Relaxed structures: BaSr2Cu

In BaSr2Cu, one Sr atom in 14 (site 2 of 2) was replaced by K, Ca or La. All runs used one cell of 28 atoms, in which the atoms and the lattice relaxed.

BaSr2Cu (R3m), relaxed in r2SCAN:
{"group": "R3m", "cell": {"a": 4.462, "c": 32.693}, "sites": [["Ba", "3a", 0, 0, 0.0001], ["Cu", "3a", 0, 0, 0.8341], ["Sr", "3a", 0, 0, 0.2195], ["Sr", "3a", 0, 0, 0.4483]]}

BaSr2Cu (R3m), relaxed in PBEsol:
{"group": "R3m", "cell": {"a": 4.365, "c": 31.669}, "sites": [["Ba", "3a", 0, 0, 0.0001], ["Cu", "3a", 0, 0, 0.8341], ["Sr", "3a", 0, 0, 0.2204], ["Sr", "3a", 0, 0, 0.4474]]}

BaSr2Cu (R3m), relaxed in r2SCAN+SOC:
{"group": "R3m", "cell": {"a": 4.462, "c": 32.687}, "sites": [["Ba", "3a", 0, 0, 0.9999], ["Cu", "3a", 0, 0, 0.1659], ["Sr", "3a", 0, 0, 0.5518], ["Sr", "3a", 0, 0, 0.7805]]}

BaSr2Cu (R3m), relaxed in HSEsol:
{"group": "R3m", "cell": {"a": 4.423, "c": 32.555}, "sites": [["Ba", "3a", 0, 0, 0.0002], ["Cu", "3a", 0, 0, 0.8341], ["Sr", "3a", 0, 0, 0.2205], ["Sr", "3a", 0, 0, 0.4472]]}

BaSr2Cu (R3m), relaxed in HSE06:
{"group": "R3m", "cell": {"a": 4.499, "c": 33.056}, "sites": [["Ba", "3a", 0, 0, 0.9998], ["Cu", "3a", 0, 0, 0.1659], ["Sr", "3a", 0, 0, 0.5528], ["Sr", "3a", 0, 0, 0.7795]]}

K substituting for Sr (site 2 of 2) in BaSr2Cu (R3m), 1 in 14, relaxed in r2SCAN:
{"group": "R3", "cell": {"a": 11.846, "c": 32.7}, "sites": [["Ba", "3a", 0, 0, 0.1439], ["Ba", "9b", 0.0483, 0.2382, 0.8095], ["Ba", "9b", 0.1401, 0.7142, 0.1414], ["Cu", "3a", 0, 0, 0.9774], ["Cu", "9b", 0.049, 0.2432, 0.6449], ["Cu", "9b", 0.1416, 0.7136, 0.9774], ["K", "3a", 0, 0, 0.586], ["Sr", "3a", 0, 0, 0.3621], ["Sr", "9b", 0.0453, 0.236, 0.2584], ["Sr", "9b", 0.0478, 0.2371, 0.0295], ["Sr", "9b", 0.1437, 0.7145, 0.3623], ["Sr", "9b", 0.1437, 0.713, 0.5915]]}

K substituting for Sr (site 2 of 2) in BaSr2Cu (R3m), 1 in 14, relaxed in PBEsol:
{"group": "R3", "cell": {"a": 11.579, "c": 31.67}, "sites": [["Ba", "3a", 0, 0, 0.1438], ["Ba", "9b", 0.048, 0.2382, 0.8098], ["Ba", "9b", 0.1399, 0.7143, 0.1413], ["Cu", "3a", 0, 0, 0.9774], ["Cu", "9b", 0.0484, 0.2411, 0.6445], ["Cu", "9b", 0.1418, 0.714, 0.9776], ["K", "3a", 0, 0, 0.5843], ["Sr", "3a", 0, 0, 0.3631], ["Sr", "9b", 0.0459, 0.2361, 0.2576], ["Sr", "9b", 0.0467, 0.2373, 0.0303], ["Sr", "9b", 0.1436, 0.7132, 0.5908], ["Sr", "9b", 0.1439, 0.7143, 0.3633]]}

K substituting for Sr (site 2 of 2) in BaSr2Cu (R3m), 1 in 14, relaxed in r2SCAN+SOC:
{"group": "R3", "cell": {"a": 11.845, "c": 32.701}, "sites": [["Ba", "3a", 0, 0, 0.144], ["Ba", "9b", 0.0482, 0.2381, 0.8095], ["Ba", "9b", 0.1401, 0.7143, 0.1414], ["Cu", "3a", 0, 0, 0.9773], ["Cu", "9b", 0.049, 0.2431, 0.6449], ["Cu", "9b", 0.1415, 0.7135, 0.9774], ["K", "3a", 0, 0, 0.586], ["Sr", "3a", 0, 0, 0.3621], ["Sr", "9b", 0.0452, 0.2359, 0.2583], ["Sr", "9b", 0.0478, 0.2371, 0.0295], ["Sr", "9b", 0.1437, 0.7145, 0.3623], ["Sr", "9b", 0.1437, 0.713, 0.5915]]}

K substituting for Sr (site 2 of 2) in BaSr2Cu (R3m), 1 in 14, relaxed in HSEsol:
{"group": "R3", "cell": {"a": 11.742, "c": 32.581}, "sites": [["Ba", "3a", 0, 0, 0.2868], ["Ba", "9b", 0.0483, 0.2382, 0.9526], ["Ba", "9b", 0.1401, 0.7144, 0.2842], ["Cu", "3a", 0, 0, 0.1202], ["Cu", "9b", 0.0485, 0.2416, 0.7875], ["Cu", "9b", 0.1417, 0.7141, 0.1203], ["K", "3a", 0, 0, 0.7278], ["Sr", "3a", 0, 0, 0.5059], ["Sr", "9b", 0.0457, 0.2358, 0.4002], ["Sr", "9b", 0.0468, 0.2369, 0.1732], ["Sr", "9b", 0.1435, 0.7144, 0.5064], ["Sr", "9b", 0.1436, 0.7129, 0.7333]]}

K substituting for Sr (site 2 of 2) in BaSr2Cu (R3m), 1 in 14, relaxed in HSE06:
{"group": "R3", "cell": {"a": 11.944, "c": 33.097}, "sites": [["Ba", "3a", 0, 0, 0.5722], ["Ba", "9b", 0.048, 0.2381, 0.2383], ["Ba", "9b", 0.1401, 0.7146, 0.5699], ["Cu", "3a", 0, 0, 0.406], ["Cu", "9b", 0.0484, 0.2417, 0.0733], ["Cu", "9b", 0.1415, 0.7138, 0.4061], ["K", "3a", 0, 0, 0.0134], ["Sr", "3a", 0, 0, 0.7917], ["Sr", "9b", 0.0454, 0.2354, 0.6858], ["Sr", "9b", 0.0469, 0.2371, 0.4589], ["Sr", "9b", 0.1432, 0.7144, 0.7922], ["Sr", "9b", 0.1437, 0.7127, 0.019]]}

Ca substituting for Sr (site 2 of 2) in BaSr2Cu (R3m), 1 in 14, relaxed in r2SCAN:
{"group": "R3", "cell": {"a": 11.758, "c": 32.556}, "sites": [["Ba", "3a", 0, 0, 0.1426], ["Ba", "9b", 0.049, 0.2383, 0.81], ["Ba", "9b", 0.1446, 0.7139, 0.1443], ["Ca", "3a", 0, 0, 0.5925], ["Cu", "3a", 0, 0, 0.9768], ["Cu", "9b", 0.0457, 0.2303, 0.6421], ["Cu", "9b", 0.1436, 0.7149, 0.977], ["Sr", "3a", 0, 0, 0.363], ["Sr", "9b", 0.0451, 0.2387, 0.0287], ["Sr", "9b", 0.0495, 0.24, 0.2575], ["Sr", "9b", 0.1424, 0.7162, 0.591], ["Sr", "9b", 0.1432, 0.714, 0.3625]]}

Ca substituting for Sr (site 2 of 2) in BaSr2Cu (R3m), 1 in 14, relaxed in PBEsol:
{"group": "R3", "cell": {"a": 11.503, "c": 31.542}, "sites": [["Ba", "3a", 0, 0, 0.8575], ["Ba", "9b", 0.0475, 0.8112, 0.5226], ["Ba", "9b", 0.1436, 0.4286, 0.8565], ["Ca", "3a", 0, 0, 0.4089], ["Cu", "3a", 0, 0, 0.0231], ["Cu", "9b", 0.0484, 0.8101, 0.6896], ["Cu", "9b", 0.1493, 0.4371, 0.0246], ["Sr", "3a", 0, 0, 0.6363], ["Sr", "9b", 0.0473, 0.8096, 0.3031], ["Sr", "9b", 0.0494, 0.8092, 0.0764], ["Sr", "9b", 0.1388, 0.4279, 0.6372], ["Sr", "9b", 0.1429, 0.4268, 0.4099]]}

Ca substituting for Sr (site 2 of 2) in BaSr2Cu (R3m), 1 in 14, relaxed in r2SCAN+SOC:
{"group": "R3", "cell": {"a": 11.758, "c": 32.552}, "sites": [["Ba", "3a", 0, 0, 0.7145], ["Ba", "9b", 0.0472, 0.8113, 0.3795], ["Ba", "9b", 0.144, 0.4284, 0.7138], ["Ca", "3a", 0, 0, 0.2647], ["Cu", "3a", 0, 0, 0.8804], ["Cu", "9b", 0.0483, 0.8102, 0.5468], ["Cu", "9b", 0.1487, 0.4363, 0.8817], ["Sr", "3a", 0, 0, 0.4942], ["Sr", "9b", 0.0473, 0.8099, 0.1613], ["Sr", "9b", 0.0496, 0.8091, 0.9328], ["Sr", "9b", 0.1397, 0.428, 0.4951], ["Sr", "9b", 0.1428, 0.4267, 0.2663]]}

Ca substituting for Sr (site 2 of 2) in BaSr2Cu (R3m), 1 in 14, relaxed in HSEsol:
{"group": "R3", "cell": {"a": 11.655, "c": 32.426}, "sites": [["Ba", "3a", 0, 0, 0.4285], ["Ba", "9b", 0.0474, 0.811, 0.094], ["Ba", "9b", 0.1436, 0.4285, 0.4279], ["Ca", "3a", 0, 0, 0.9811], ["Cu", "3a", 0, 0, 0.5946], ["Cu", "9b", 0.048, 0.8099, 0.261], ["Cu", "9b", 0.1494, 0.4372, 0.596], ["Sr", "3a", 0, 0, 0.2074], ["Sr", "9b", 0.0473, 0.81, 0.8744], ["Sr", "9b", 0.0496, 0.8091, 0.6481], ["Sr", "9b", 0.1391, 0.4279, 0.2085], ["Sr", "9b", 0.1427, 0.4268, 0.9815]]}

Ca substituting for Sr (site 2 of 2) in BaSr2Cu (R3m), 1 in 14, relaxed in HSE06:
{"group": "R3", "cell": {"a": 11.854, "c": 32.93}, "sites": [["Ba", "3a", 0, 0, 0.7144], ["Ba", "9b", 0.0474, 0.8111, 0.3796], ["Ba", "9b", 0.1437, 0.4285, 0.7137], ["Ca", "3a", 0, 0, 0.2665], ["Cu", "3a", 0, 0, 0.8802], ["Cu", "9b", 0.0479, 0.81, 0.5467], ["Cu", "9b", 0.1491, 0.4368, 0.8817], ["Sr", "3a", 0, 0, 0.4931], ["Sr", "9b", 0.0473, 0.81, 0.1603], ["Sr", "9b", 0.0494, 0.8091, 0.9338], ["Sr", "9b", 0.1392, 0.4279, 0.4942], ["Sr", "9b", 0.1427, 0.4269, 0.2673]]}

La substituting for Sr (site 2 of 2) in BaSr2Cu (R3m), 1 in 14, relaxed in r2SCAN:
{"group": "R3", "cell": {"a": 11.78, "c": 32.533}, "sites": [["Ba", "3a", 0, 0, 0.1416], ["Ba", "9b", 0.0482, 0.2378, 0.809], ["Ba", "9b", 0.1468, 0.7153, 0.146], ["Cu", "3a", 0, 0, 0.9764], ["Cu", "9b", 0.0455, 0.23, 0.6419], ["Cu", "9b", 0.145, 0.7154, 0.9764], ["La", "3a", 0, 0, 0.597], ["Sr", "3a", 0, 0, 0.3631], ["Sr", "9b", 0.0469, 0.239, 0.0284], ["Sr", "9b", 0.0492, 0.2395, 0.257], ["Sr", "9b", 0.1407, 0.714, 0.3626], ["Sr", "9b", 0.1418, 0.7151, 0.5906]]}

La substituting for Sr (site 2 of 2) in BaSr2Cu (R3m), 1 in 14, relaxed in PBEsol:
{"group": "R3", "cell": {"a": 11.529, "c": 31.453}, "sites": [["Ba", "3a", 0, 0, 0.5703], ["Ba", "9b", 0.0481, 0.2379, 0.2375], ["Ba", "9b", 0.1466, 0.7151, 0.5747], ["Cu", "3a", 0, 0, 0.4048], ["Cu", "9b", 0.0456, 0.2304, 0.0705], ["Cu", "9b", 0.145, 0.7152, 0.4051], ["La", "3a", 0, 0, 0.024], ["Sr", "3a", 0, 0, 0.7927], ["Sr", "9b", 0.0471, 0.2388, 0.4579], ["Sr", "9b", 0.0492, 0.2394, 0.6848], ["Sr", "9b", 0.141, 0.714, 0.7919], ["Sr", "9b", 0.1414, 0.7148, 0.0183]]}

La substituting for Sr (site 2 of 2) in BaSr2Cu (R3m), 1 in 14, relaxed in r2SCAN+SOC:
{"group": "R3", "cell": {"a": 11.78, "c": 32.531}, "sites": [["Ba", "3a", 0, 0, 0.2844], ["Ba", "9b", 0.0482, 0.2379, 0.9519], ["Ba", "9b", 0.1467, 0.7153, 0.2889], ["Cu", "3a", 0, 0, 0.1192], ["Cu", "9b", 0.0455, 0.23, 0.7848], ["Cu", "9b", 0.145, 0.7154, 0.1193], ["La", "3a", 0, 0, 0.7399], ["Sr", "3a", 0, 0, 0.506], ["Sr", "9b", 0.0469, 0.239, 0.1713], ["Sr", "9b", 0.0493, 0.2395, 0.3999], ["Sr", "9b", 0.1407, 0.714, 0.5054], ["Sr", "9b", 0.1418, 0.7151, 0.7334]]}

La substituting for Sr (site 2 of 2) in BaSr2Cu (R3m), 1 in 14, relaxed in HSEsol:
{"group": "R3", "cell": {"a": 11.673, "c": 32.375}, "sites": [["Ba", "3a", 0, 0, 0.5705], ["Ba", "9b", 0.048, 0.2377, 0.2376], ["Ba", "9b", 0.1468, 0.7153, 0.5747], ["Cu", "3a", 0, 0, 0.4046], ["Cu", "9b", 0.046, 0.2311, 0.0708], ["Cu", "9b", 0.1455, 0.7153, 0.405], ["La", "3a", 0, 0, 0.0241], ["Sr", "3a", 0, 0, 0.793], ["Sr", "9b", 0.0473, 0.2388, 0.4581], ["Sr", "9b", 0.0498, 0.2407, 0.6846], ["Sr", "9b", 0.1412, 0.7141, 0.7919], ["Sr", "9b", 0.1412, 0.7155, 0.018]]}

La substituting for Sr (site 2 of 2) in BaSr2Cu (R3m), 1 in 14, relaxed in HSE06:
{"group": "R3", "cell": {"a": 11.869, "c": 32.898}, "sites": [["Ba", "3a", 0, 0, 0.715], ["Ba", "9b", 0.0484, 0.8133, 0.3779], ["Ba", "9b", 0.1436, 0.4289, 0.7147], ["Cu", "3a", 0, 0, 0.8811], ["Cu", "9b", 0.049, 0.8124, 0.5473], ["Cu", "9b", 0.1487, 0.436, 0.8817], ["La", "3a", 0, 0, 0.2617], ["Sr", "3a", 0, 0, 0.4927], ["Sr", "9b", 0.0476, 0.8083, 0.1606], ["Sr", "9b", 0.0488, 0.8077, 0.9343], ["Sr", "9b", 0.1418, 0.4281, 0.4943], ["Sr", "9b", 0.1424, 0.4255, 0.2677]]}
